Crystal record: Cu2AgAl3S6 (C2)

This crystal was derived from CuAlS2 (P-4m2) by replacing 33.3% of the Cu by Ag in an ordered pattern.

We optimised the atoms and lattice with plane-wave r2SCAN in our DFT code, keeping the symmetry. We then ran the hybrid HSE06 (VASP) on the result. For comparison we relaxed it with PBEsol (our DFT code).

Computing times, on virtual CPUs of a shared AMD EPYC server
Method | k-points | One run
r2SCAN (our DFT code) | 5×5×4 | 1.7 min on 1 CPU
PBEsol (our DFT code) | 5×5×4 | 60 s on 1 CPU
r2SCAN+D3(BJ)-ATM (our DFT code) | 5×5×4 | 61 s on 1 CPU
HSE06 (VASP) | 3×3×2 | not given
DSH (VASP) | 3×3×2 | not given
One run is the wall time to compute the 12-atom cell from scratch, at fixed geometry with those k-points, plus any analysis of its bands, orbitals and charges, which differs between methods. One run of DSH (VASP) leaves out the run for its permittivity.

The formation energy's elemental references include the S8 molecule.

The crystal is monoclinic (C2). Its primitive cell in POSCAR format:
Cu2AgAl3S6
1.0
3.7406 -3.7406 0
-3.7418 -0.0012 -5.4969
3.7384 3.7384 -5.4937
Al S Ag Cu
3 6 1 2
Direct
0.667 0.3339 0.1708
0.0034 0 0.5
0.3331 0.6661 0.8292
0.5471 0.64 0.0892
0.9199 0.3292 0.4151
0.2684 0.0005 0.734
0.9071 0.36 0.9108
0.2679 0.9995 0.266
0.5908 0.6708 0.5849
0.9925 0 0
0.3318 0.6609 0.3427
0.6709 0.3391 0.6573

Property | Method and value
Band gap (eV) | r2SCAN gives 1.82, HSE06 gives 2.63, PBEsol gives 1.30
Formation energy (eV/atom) | r2SCAN gives −0.938, PBEsol gives −0.792
Volume per atom (Å³) | r2SCAN gives 19.22, PBEsol gives 18.86
Mean static permittivity | r2SCAN gives 7.9

In r2SCAN the gap is direct in this ordered cell; the valence edge is mainly S p and Cu d; the conduction edge is mainly Al s and S s. The hybrid DSH in the program VASP disagrees on the band gap, giving 3.29 eV. TM in the program VASP has no result, as its relaxation didn't settle in 14 steps.

At 0 K, r2SCAN finds no imaginary vibration at the zone centre. Its r2SCAN energy of mixing from CuAlS2 and AgAlS2 in the P-4m2 structure is +13 meV/atom.